Relaxed structures: Nb2CN

In strained Nb2CN, one Nb atom in 18 was replaced by Ta or Bi. All runs used one cell of 36 atoms, in which the atoms and the lattice normal to the strained plane relaxed.

Ta substituting for Nb in Nb2CN (P-3m1), under +2% of biaxial strain in the (0001) plane, 1 in 18, relaxed in PBEsol (VASP):
{"group": "R3m", "cell": {"a": 9.22, "c": 16.108}, "sites": [["C", "9b", 0.1109, 0.2218, 0.2221], ["C", "9b", 0.111, 0.2219, 0.8889], ["C", "9b", 0.1111, 0.5555, 0.2222], ["N", "9b", 0.1102, 0.2204, 0.0559], ["N", "9b", 0.1109, 0.2219, 0.7221], ["N", "9b", 0.111, 0.222, 0.3889], ["Nb", "3a", 0, 0, 0.4738], ["Nb", "3a", 0, 0, 0.8069], ["Nb", "9b", 0.2219, 0.4438, 0.9708], ["Nb", "9b", 0.222, 0.4439, 0.3038], ["Nb", "9b", 0.2221, 0.4443, 0.6372], ["Nb", "18c", 0.0005, 0.3338, 0.4738], ["Ta", "3a", 0, 0, 0.141]]}

Bi substituting for Nb in Nb2CN (P-3m1), under +2% of biaxial strain in the (0001) plane, 1 in 18, relaxed in PBEsol (VASP):
{"group": "R3m", "cell": {"a": 9.22, "c": 16.262}, "sites": [["Bi", "3a", 0, 0, 0.1391], ["C", "9b", 0.0932, 0.5466, 0.8914], ["C", "9b", 0.1108, 0.5554, 0.2237], ["C", "9b", 0.111, 0.2219, 0.8888], ["N", "9b", 0.0829, 0.5415, 0.7173], ["N", "9b", 0.1095, 0.5548, 0.3902], ["N", "9b", 0.1101, 0.2201, 0.3881], ["Nb", "3a", 0, 0, 0.4738], ["Nb", "3a", 0, 0, 0.8078], ["Nb", "9b", 0.2174, 0.1087, 0.639], ["Nb", "9b", 0.2194, 0.1097, 0.301], ["Nb", "9b", 0.2211, 0.1106, 0.9718], ["Nb", "18c", 0.0027, 0.3404, 0.141]]}
